Relaxed structures: Cs2MnS2

The amount of P in Cs2MnS2 was varied, by putting it in place of one S atom in cells of 20 and 10 atoms. In each cell the atoms and the lattice relaxed.

P substituting for S in Cs2MnS2 (Ibam), 12.5% P, spin-polarized, relaxed in PBEsol (VASP):
20
Lattice="-3.2169 3.5659 6.9207 3.1944 -3.5877 6.9221 6.4132 7.1552 -0.0221" pbc="T T T"
S 6.412 6.041 1.266
Cs 3.202 4.75 2.046
Cs 6.361 5.98 4.83
Cs 3.2 8.328 4.827
Cs 3.191 1.111 4.88
S -0.021 2.364 5.623
S 6.41 2.355 5.597
S 3.195 4.817 5.617
Mn -1.622 3.618 6.913
Mn 1.598 3.566 6.92
Mn 4.793 3.554 6.902
Mn 8.01 3.603 6.889
S 3.202 2.307 8.208
S 6.387 4.756 8.236
S 0.006 4.776 8.258
Cs -0.001 1.131 8.914
Cs 3.186 -1.181 9.026
Cs 3.207 5.967 8.983
Cs 3.221 2.382 11.745
P -0.03 1.107 12.524

P substituting for S in Cs2MnS2 (Ibam), 25% P, spin-polarized, relaxed in PBEsol (VASP):
10
Lattice="-6.341 0 0 0 7.1537 -0.0899 -3.1705 -3.4923 -6.9394" pbc="T T T"
S -3.17 2.498 -5.696
S -6.341 -2.314 -5.62
Cs -6.341 1.233 -5.003
Cs -3.17 -1.083 -4.806
Cs -6.341 4.737 -2.167
Cs -3.17 2.399 -2.095
P -6.341 1.136 -1.358
S -3.17 5.985 -1.368
Mn -4.79 0.026 -0.003
Mn -1.551 0.026 -0.003
